Relaxed structures: TaNb5W2

Films of TaNb5W2 with (100) faces were cut to different thicknesses. Each has the bulk's composition, and bare surfaces. Indices refer to the conventional cell of the ordered crystal (I4/mmm). On the tetragonal axes of the simpler crystal in which Nb and Ta aren't told apart, (100) is of the type {110}. The in-plane lattice was held at the bulk's, and all atoms relaxed.

TaNb5W2 (I4/mmm), relaxed in PBEsol:
{"group": "I4/mmm", "cell": {"a": 4.567, "c": 13.049}, "sites": [["Nb", "2b", 0, 0, 0.5], ["Nb", "8g", 0, 0.5, 0.1286], ["Ta", "2a", 0, 0, 0], ["W", "4e", 0, 0, 0.2491]]}

The (100) surface of TaNb5W2 (I4/mmm), 4.6 Å film, relaxed in r2SCAN:
16
Lattice="13.1432 0 0 0 4.6032 0 0 0 15.2846" pbc="T T F"
Nb 1.712 0 6.539
Nb 11.431 0 6.539
Nb 4.893 0 6.552
Nb 8.25 0 6.552
Nb 0 2.302 6.556
Ta 6.572 2.302 6.609
W 3.319 2.302 6.657
W 9.824 2.302 6.657
W 3.252 0 8.628
W 9.891 0 8.628
Ta 0 0 8.676
Nb 6.572 0 8.729
Nb 1.679 2.302 8.733
Nb 4.859 2.302 8.745
Nb 8.284 2.302 8.745
Nb 11.465 2.302 8.733

The (100) surface of TaNb5W2 (I4/mmm), 4.6 Å film, relaxed in PBEsol:
16
Lattice="13.0486 0 0 0 4.5665 0 0 0 15.2846" pbc="T T F"
Nb 1.694 0 6.544
Nb 11.355 0 6.544
Nb 4.859 0 6.557
Nb 8.19 0 6.557
Nb 0 2.283 6.577
Ta 6.524 2.283 6.613
W 3.286 2.283 6.662
W 9.762 2.283 6.662
W 3.238 0 8.623
W 9.811 0 8.623
Ta 0 0 8.672
Nb 6.524 0 8.707
Nb 1.666 2.283 8.728
Nb 4.831 2.283 8.741
Nb 8.218 2.283 8.741
Nb 11.383 2.283 8.728

The (100) surface of TaNb5W2 (I4/mmm), 6.9 Å film, relaxed in r2SCAN:
24
Lattice="13.1432 0 0 0 4.6032 0 0 0 17.5691" pbc="T T F"
Nb 1.721 0 6.509
Nb 4.874 0 6.493
Nb 8.269 0 6.493
Nb 11.423 0 6.509
Nb 0 2.302 6.527
Ta 6.572 2.302 6.518
W 3.312 2.302 6.61
W 9.831 2.302 6.61
Ta 0 0 8.785
W 3.271 0 8.785
Nb 6.572 0 8.785
W 9.872 0 8.785
Nb 1.672 2.302 8.785
Nb 4.905 2.302 8.785
Nb 8.238 2.302 8.785
Nb 11.472 2.302 8.785
Nb 0 2.302 11.042
W 3.312 2.302 10.959
W 9.831 2.302 10.959
Nb 1.721 0 11.061
Nb 4.874 0 11.076
Nb 8.269 0 11.076
Nb 11.423 0 11.061
Ta 6.572 2.302 11.051

The (100) surface of TaNb5W2 (I4/mmm), 6.9 Å film, relaxed in PBEsol:
24
Lattice="13.0486 0 0 0 4.5665 0 0 0 17.5691" pbc="T T F"
Nb 1.702 0 6.523
Nb 4.844 0 6.513
Nb 8.204 0 6.513
Nb 11.347 0 6.523
Nb 0 2.283 6.541
Ta 6.524 2.283 6.527
W 3.284 2.283 6.622
W 9.764 2.283 6.622
Ta 0 0 8.785
W 3.25 0 8.785
Nb 6.524 0 8.785
W 9.799 0 8.785
Nb 1.656 2.283 8.785
Nb 4.874 2.283 8.785
Nb 8.174 2.283 8.785
Nb 11.393 2.283 8.785
W 3.284 2.283 10.947
W 9.764 2.283 10.947
Nb 1.702 0 11.046
Nb 11.347 0 11.046
Nb 0 2.283 11.029
Ta 6.524 2.283 11.042
Nb 4.844 0 11.056
Nb 8.204 0 11.056

The (100) surface of TaNb5W2 (I4/mmm), 9.1 Å film, relaxed in r2SCAN:
32
Lattice="13.1432 0 0 0 4.6032 0 0 0 19.8537" pbc="T T F"
Nb 1.741 0 6.534
Nb 4.867 0 6.537
Nb 8.276 0 6.537
Nb 11.402 0 6.534
Nb 0 2.302 6.57
W 3.317 2.302 6.634
Ta 6.572 2.302 6.569
W 9.826 2.302 6.634
Ta 0 0 8.719
W 3.276 0 8.766
Nb 6.572 0 8.755
W 9.867 0 8.766
Nb 1.676 2.302 8.769
Nb 4.9 2.302 8.785
Nb 8.243 2.302 8.785
Nb 11.467 2.302 8.769
Nb 1.671 0 11.069
Nb 4.896 0 11.085
Nb 8.248 0 11.085
Nb 11.472 0 11.069
Nb 0 2.302 11.098
W 3.295 2.302 11.088
Ta 6.572 2.302 11.134
W 9.848 2.302 11.088
W 3.255 0 13.219
W 9.888 0 13.219
Ta 0 0 13.285
Nb 6.572 0 13.283
Nb 1.704 2.302 13.317
Nb 4.831 2.302 13.32
Nb 8.312 2.302 13.32
Nb 11.439 2.302 13.317

The (100) surface of TaNb5W2 (I4/mmm), 9.1 Å film, relaxed in PBEsol:
32
Lattice="13.0486 0 0 0 4.5665 0 0 0 19.8537" pbc="T T F"
Nb 1.714 0 6.555
Nb 4.834 0 6.559
Nb 8.214 0 6.559
Nb 11.334 0 6.555
Nb 0 2.283 6.582
Ta 6.524 2.283 6.578
W 3.284 2.283 6.656
W 9.764 2.283 6.656
Ta 0 0 8.734
W 3.254 0 8.777
Nb 6.524 0 8.759
W 9.795 0 8.777
Nb 1.657 2.283 8.778
Nb 4.872 2.283 8.788
Nb 8.177 2.283 8.788
Nb 11.392 2.283 8.778
Nb 1.653 0 11.065
Nb 4.867 0 11.076
Nb 8.181 0 11.076
Nb 11.396 0 11.065
Nb 0 2.283 11.095
W 3.27 2.283 11.077
Ta 6.524 2.283 11.119
W 9.778 2.283 11.077
W 3.24 0 13.198
W 9.808 0 13.198
Ta 0 0 13.275
Nb 6.524 0 13.271
Nb 1.69 2.283 13.295
Nb 4.81 2.283 13.299
Nb 8.239 2.283 13.299
Nb 11.359 2.283 13.295

The (100) surface of TaNb5W2 (I4/mmm), 11.4 Å film, relaxed in r2SCAN:
40
Lattice="13.1432 0 0 0 4.6032 0 0 0 22.1382" pbc="T T F"
Nb 1.739 0 6.519
Nb 4.866 0 6.513
Nb 8.277 0 6.513
Nb 11.404 0 6.519
Ta 6.572 2.302 6.536
Nb 0 2.302 6.558
W 3.315 2.302 6.611
W 9.828 2.302 6.611
Ta 0 0 8.731
W 3.275 0 8.76
Nb 6.572 0 8.755
W 9.868 0 8.76
Nb 1.684 2.302 8.779
Nb 4.894 2.302 8.779
Nb 8.25 2.302 8.779
Nb 11.459 2.302 8.779
Nb 1.686 0 11.069
Nb 4.884 0 11.069
Nb 8.259 0 11.069
Nb 11.457 0 11.069
Nb 0 2.302 11.069
W 3.296 2.302 11.069
Ta 6.572 2.302 11.069
W 9.847 2.302 11.069
Ta 0 0 13.407
W 3.275 0 13.378
Nb 6.572 0 13.384
W 9.868 0 13.378
Nb 1.684 2.302 13.359
Nb 4.894 2.302 13.36
Nb 8.25 2.302 13.36
Nb 11.459 2.302 13.359
W 3.315 2.302 15.527
W 9.828 2.302 15.527
Nb 1.739 0 15.62
Nb 4.866 0 15.625
Nb 8.277 0 15.625
Nb 11.404 0 15.62
Nb 0 2.302 15.58
Ta 6.572 2.302 15.602

The (100) surface of TaNb5W2 (I4/mmm), 11.4 Å film, relaxed in PBEsol:
40
Lattice="13.0486 0 0 0 4.5665 0 0 0 22.1382" pbc="T T F"
Nb 1.713 0 6.546
Nb 4.836 0 6.544
Nb 8.213 0 6.544
Nb 11.335 0 6.546
Nb 0 2.283 6.578
W 3.284 2.283 6.643
Ta 6.524 2.283 6.559
W 9.765 2.283 6.643
Ta 0 0 8.75
W 3.253 0 8.779
Nb 6.524 0 8.766
W 9.796 0 8.779
Nb 1.666 2.283 8.793
Nb 4.864 2.283 8.792
Nb 8.185 2.283 8.792
Nb 11.383 2.283 8.793
Nb 1.667 0 11.069
Nb 4.855 0 11.069
Nb 8.194 0 11.069
Nb 11.382 0 11.069
Nb 0 2.283 11.069
W 3.271 2.283 11.069
Ta 6.524 2.283 11.069
W 9.778 2.283 11.069
Nb 1.666 2.283 13.345
Nb 4.864 2.283 13.346
Nb 8.185 2.283 13.346
Nb 11.383 2.283 13.345
Ta 0 0 13.388
W 3.253 0 13.359
Nb 6.524 0 13.372
W 9.796 0 13.359
W 3.284 2.283 15.496
W 9.765 2.283 15.496
Nb 1.713 0 15.593
Nb 4.836 0 15.594
Nb 8.213 0 15.594
Nb 11.335 0 15.593
Nb 0 2.283 15.561
Ta 6.524 2.283 15.579
